Computed properties of Rb3KS2 (P-4m2)

The starting structure is a calculated one from the Open Quantum Materials Database.

HSE06: hybrid DFT (VASP), gave the structure
r2SCAN: meta-GGA DFT (VASP), relaxed for itself
PET-MAD-S 1.6: machine-learned potential, relaxed for itself
MS2: meta-GGA DFT (GPAW), at the HSE06 geometry

Computing times, on virtual CPUs of a shared Intel Xeon server
Method | k-points | One run
HSE06 (VASP) | 5×5×3 | not given
r2SCAN (VASP) | 5×5×3 | not given
MS2 (GPAW) | 5×5×3 | 91 s on 2 CPUs
TASK (VASP) | 5×5×3 | not given
HSEsol (VASP) | 3×3×2 | not given
PET-MAD-S 1.6 | n/a | under 1 s on 1 CPU
One run is the wall time to compute the 6-atom cell from scratch, at fixed geometry with those k-points, plus any analysis of its bands, orbitals and charges, which differs between methods.

The formation energy's elemental references include the S8 molecule.

{"space_group": "P-4m2 (No. 115)", "abc_angstrom": [5.447, 5.447, 7.702], "angles": [90, 90, 90], "sites": [["S", "2g", 0, 0.5, 0.2555], ["K", "1d", 0, 0, 0.5], ["Rb", "1a", 0, 0, 0], ["Rb", "1b", 0.5, 0.5, 0], ["Rb", "1c", 0.5, 0.5, 0.5]]}

Property | Method and value
Band gap (eV) | HSE06 gives 2.94, r2SCAN gives 2.37, MS2 gives 2.39
Formation energy (eV/atom) | HSE06 gives −1.086, r2SCAN gives −1.224, PET-MAD-S 1.6 gives −1.248
Volume per atom (Å³) | HSE06 gives 38.08, r2SCAN gives 37.89, PET-MAD-S 1.6 gives 37.63
Bulk modulus (GPa) | PET-MAD-S 1.6 gives 18
Harmonic-mean electron mass (m_e) | r2SCAN gives 0.362
Harmonic-mean hole mass (m_e) | r2SCAN gives 2.79
Shear modulus (GPa) | PET-MAD-S 1.6 gives 8
Debye temperature from elasticity (K) | PET-MAD-S 1.6 gives 173

In HSE06 the gap is indirect; the conduction edge is mainly S s and Rb s. TASK in the program VASP disagrees on the band gap, giving 4.69 eV.

At 0 K, PBEsol in the program Quantum ESPRESSO finds no imaginary vibration at the zone centre.